MnFeCoZn (P4mm)

This crystal was built from MnFeCoAu (Pmm2; itself made from PtMn by substitution) by replacing Au by Zn.

Quantum ESPRESSO relaxed the cell in PBE, with GBRV 1.5 ultrasoft PBE pseudopotentials, cutoffs of 50 Ry for the orbitals and 400 Ry for the density, and Gaussian smearing of 0.1 eV. That geometry also served for r2SCAN (VASP). A copy was also relaxed with the machine-learned potential PET-OMat-S.

Computing times, on virtual CPUs of a shared server
Method | k-points | One run
PBE (Quantum ESPRESSO) | 13×13×6 | 2.6 min on 8 CPUs
r2SCAN (VASP) | 13×13×6 | not given
PET-OMat-S | n/a | under 1 s on 1 CPU
One run is the wall time to compute the 4-atom cell from scratch, at fixed geometry with those k-points, plus any analysis of its bands, orbitals and charges, which differs between methods.

The density of states is a broadened average over interpolated bands, and can be 20% or more from the value at the Fermi level itself. The formation energy's elemental references include antiferromagnetic fcc Mn. The Fermi velocity is from interpolated bands, which at times puts it 10 to 20% too low. The spins were started parallel, and another order may lie lower.

Formation energy (eV/atom): PBE gives 0.008, PET-OMat-S gives −0.001
Spin moment per atom (μB): PBE gives 1.92, r2SCAN gives 2.01
Volume per atom (Å³): PBE gives 12.56, PET-OMat-S gives 12.52
Bulk modulus (GPa): PET-OMat-S gives 130
Density of states at E_F (states/eV per atom): PBE gives 0.47, r2SCAN gives 0.31
Mean Fermi velocity (10⁵ m/s): PBE gives 3.8, r2SCAN gives 5.1

It has no band gap in PBE, and the states at the Fermi level are mainly Fe d and Mn d.

At 0 K, PET-OMat-S finds no imaginary vibration in a supercell of 16 atoms.

The crystal is tetragonal (P4mm). Its primitive cell in POSCAR format:
MnFeCoZn
1.0
2.8808 0 0
0 0 -2.8808
0 6.0535 0
Mn Fe Co Zn
1 1 1 1
Direct
0 0 0.9833
0 0 0.5174
0.5 0.5 0.7411
0.5 0.5 0.2582